Relaxed structures: Ni2B

In Ni2B, one Ni atom in 16 was replaced by Cd or Sb. All runs used one cell of 24 atoms, in which the atoms and the lattice relaxed.

Ni2B (I4/mcm), relaxed in HSE12:
{"group": "I4/mcm", "cell": {"a": 4.887, "c": 4.242}, "sites": [["B", "4a", 0, 0, 0.25], ["Ni", "8h", 0.1707, 0.3293, 0]]}

Cd substituting for Ni in Ni2B (I4/mcm), 1 in 16, relaxed in r2SCAN:
{"group": "Imm2", "cell": {"a": 7.126, "b": 8.564, "c": 7.005}, "sites": [["B", "8e", 0.2302, 0.3569, 0.2424], ["B", "8e", 0.2467, 0.3789, 0.7488], ["Cd", "2a", 0, 0, 0.8457], ["Ni", "2a", 0, 0, 0.192], ["Ni", "2b", 0, 0.5, 0.1723], ["Ni", "2b", 0, 0.5, 0.8339], ["Ni", "4c", 0.1665, 0.5, 0.4983], ["Ni", "4c", 0.1737, 0, 0.5084], ["Ni", "4d", 0, 0.2472, 0.3327], ["Ni", "4d", 0, 0.2546, 0.6675], ["Ni", "8e", 0.1704, 0.251, 0.9944]]}

Cd substituting for Ni in Ni2B (I4/mcm), 1 in 16, relaxed in PBEsol:
{"group": "Imm2", "cell": {"a": 7.108, "b": 8.545, "c": 6.992}, "sites": [["B", "8e", 0.2309, 0.3581, 0.2428], ["B", "8e", 0.2469, 0.3785, 0.749], ["Cd", "2a", 0, 0, 0.8451], ["Ni", "2a", 0, 0, 0.1912], ["Ni", "2b", 0, 0.5, 0.1715], ["Ni", "2b", 0, 0.5, 0.8335], ["Ni", "4c", 0.1664, 0.5, 0.498], ["Ni", "4c", 0.1733, 0, 0.5079], ["Ni", "4d", 0, 0.2474, 0.3327], ["Ni", "4d", 0, 0.2545, 0.6674], ["Ni", "8e", 0.1702, 0.2509, 0.9949]]}

Cd substituting for Ni in Ni2B (I4/mcm), 1 in 16, relaxed in HSE06:
{"group": "Imm2", "cell": {"a": 7.108, "b": 8.623, "c": 6.964}, "sites": [["B", "8e", 0.2279, 0.355, 0.2409], ["B", "8e", 0.2453, 0.3799, 0.7489], ["Cd", "2a", 0, 0, 0.8457], ["Ni", "2a", 0, 0, 0.1948], ["Ni", "2b", 0, 0.5, 0.1762], ["Ni", "2b", 0, 0.5, 0.8349], ["Ni", "4c", 0.1681, 0.5, 0.5], ["Ni", "4c", 0.1762, 0, 0.5108], ["Ni", "4d", 0, 0.2467, 0.3304], ["Ni", "4d", 0, 0.2546, 0.6682], ["Ni", "8e", 0.1714, 0.2509, 0.9925]]}

Cd substituting for Ni in Ni2B (I4/mcm), 1 in 16, relaxed in HSE12:
{"group": "Imm2", "cell": {"a": 7.091, "b": 8.619, "c": 6.94}, "sites": [["B", "8e", 0.2273, 0.3544, 0.2404], ["B", "8e", 0.2449, 0.38, 0.7489], ["Cd", "2a", 0, 0, 0.8461], ["Ni", "2a", 0, 0, 0.196], ["Ni", "2b", 0, 0.5, 0.1774], ["Ni", "2b", 0, 0.5, 0.8356], ["Ni", "4c", 0.1683, 0.5, 0.5008], ["Ni", "4c", 0.1767, 0, 0.5115], ["Ni", "4d", 0, 0.2465, 0.3299], ["Ni", "4d", 0, 0.2546, 0.668], ["Ni", "8e", 0.1714, 0.251, 0.9918]]}

Sb substituting for Ni in Ni2B (I4/mcm), 1 in 16, relaxed in r2SCAN:
{"group": "Imm2", "cell": {"a": 7.166, "b": 8.572, "c": 7.015}, "sites": [["B", "8e", 0.2229, 0.3512, 0.2413], ["B", "8e", 0.2457, 0.3804, 0.7512], ["Ni", "2a", 0, 0, 0.1773], ["Ni", "2b", 0, 0.5, 0.1753], ["Ni", "2b", 0, 0.5, 0.8355], ["Ni", "4c", 0.1673, 0.5, 0.4982], ["Ni", "4c", 0.1747, 0, 0.5107], ["Ni", "4d", 0, 0.2415, 0.3357], ["Ni", "4d", 0, 0.2519, 0.6711], ["Ni", "8e", 0.1701, 0.2496, 0.9928], ["Sb", "2a", 0, 0, 0.8392]]}

Sb substituting for Ni in Ni2B (I4/mcm), 1 in 16, relaxed in PBEsol:
{"group": "Imm2", "cell": {"a": 7.152, "b": 8.565, "c": 6.998}, "sites": [["B", "8e", 0.2231, 0.352, 0.2417], ["B", "8e", 0.2459, 0.3801, 0.751], ["Ni", "2a", 0, 0, 0.1781], ["Ni", "2b", 0, 0.5, 0.1745], ["Ni", "2b", 0, 0.5, 0.8348], ["Ni", "4c", 0.1672, 0.5, 0.4977], ["Ni", "4c", 0.1746, 0, 0.5105], ["Ni", "4d", 0, 0.2418, 0.3356], ["Ni", "4d", 0, 0.2516, 0.6711], ["Ni", "8e", 0.1701, 0.2497, 0.9931], ["Sb", "2a", 0, 0, 0.8399]]}

Sb substituting for Ni in Ni2B (I4/mcm), 1 in 16, relaxed in HSE06:
{"group": "Imm2", "cell": {"a": 7.148, "b": 8.593, "c": 6.985}, "sites": [["B", "8e", 0.2207, 0.3491, 0.2402], ["B", "8e", 0.2444, 0.3822, 0.752], ["Ni", "2a", 0, 0, 0.1754], ["Ni", "2b", 0, 0.5, 0.1782], ["Ni", "2b", 0, 0.5, 0.8369], ["Ni", "4c", 0.1689, 0.5, 0.4985], ["Ni", "4c", 0.176, 0, 0.5127], ["Ni", "4d", 0, 0.2402, 0.3349], ["Ni", "4d", 0, 0.2517, 0.6718], ["Ni", "8e", 0.1703, 0.2491, 0.992], ["Sb", "2a", 0, 0, 0.8373]]}

Sb substituting for Ni in Ni2B (I4/mcm), 1 in 16, relaxed in HSE12:
{"group": "Imm2", "cell": {"a": 7.128, "b": 8.58, "c": 6.963}, "sites": [["B", "8e", 0.2201, 0.3489, 0.2399], ["B", "8e", 0.244, 0.3825, 0.7521], ["Ni", "2a", 0, 0, 0.175], ["Ni", "2b", 0, 0.5, 0.1787], ["Ni", "2b", 0, 0.5, 0.8374], ["Ni", "4c", 0.1691, 0.5, 0.4986], ["Ni", "4c", 0.1762, 0, 0.5128], ["Ni", "4d", 0, 0.2398, 0.335], ["Ni", "4d", 0, 0.2516, 0.6718], ["Ni", "8e", 0.1701, 0.2489, 0.9919], ["Sb", "2a", 0, 0, 0.8368]]}
